Crystal record: CaMg2Pt (Cmcm)

CaMg2Pt was modelled from CaMg2Ir (Cmcm) by replacing Ir by Pt.

The geometry is from r2SCAN (VASP, 450 eV cutoff) under symmetry constraints. Single-point runs followed with the hybrid HSE06 (VASP). Values from PBEsol (VASP) and the machine-learned potential SevenNet-l3i5 follow a separate relaxation.

Computing times, on virtual CPUs of a shared Intel Xeon server
Method | k-points | One run
r2SCAN (VASP) | 10×10×5 | not given
r2SCAN (GPAW) | 10×10×5 | 10 min on 8 CPUs
PBEsol (VASP) | 10×10×5 | not given
SCAN (VASP) | 10×10×5 | not given
HSE12s (VASP) | 8×8×4 | not given
HSE06 (VASP) | 8×8×4 | not given
SevenNet-l3i5 | n/a | under 1 s on 1 CPU
One run is the wall time to compute the 8-atom cell from scratch, at fixed geometry with those k-points, plus any analysis of its bands, orbitals and charges, which differs between methods. HSE06 (VASP) takes its exact exchange from every second k-point along each axis.

HSE06 tends to make a metal's bands too wide and its moments too large, so a GGA is often nearer to measurement. The density of states is a broadened average over interpolated bands, and can be 20% or more from the value at the Fermi level itself.

data_CaMg2Pt
_symmetry_space_group_name_H-M 'Cmcm'
_symmetry_Int_Tables_number 63
_cell_length_a 4.266
_cell_length_b 10.552
_cell_length_c 8.054
_cell_angle_alpha 90
_cell_angle_beta 90
_cell_angle_gamma 90
loop_
_atom_site_label
_atom_site_fract_x
_atom_site_fract_y
_atom_site_fract_z
Mg1 0 0.6604 0.0591
Ca1 0 0.056 0.75
Pt1 0 0.2315 0.25

Formation energy (eV/atom): r2SCAN gives −0.682, PBEsol gives −0.614, SevenNet-l3i5 gives −0.652
Volume per atom (Å³): r2SCAN gives 22.66, PBEsol gives 22.22, SevenNet-l3i5 gives 22.99
Bulk modulus (GPa): SevenNet-l3i5 gives 44
Density of states at E_F (states/eV per atom): r2SCAN gives 0.56, HSE06 gives 0.41, PBEsol gives 0.58

It has no band gap in r2SCAN. It has none in HSE12s or HSE06 either.

At 0 K, SevenNet-l3i5 finds no imaginary vibration in a supercell of 64 atoms.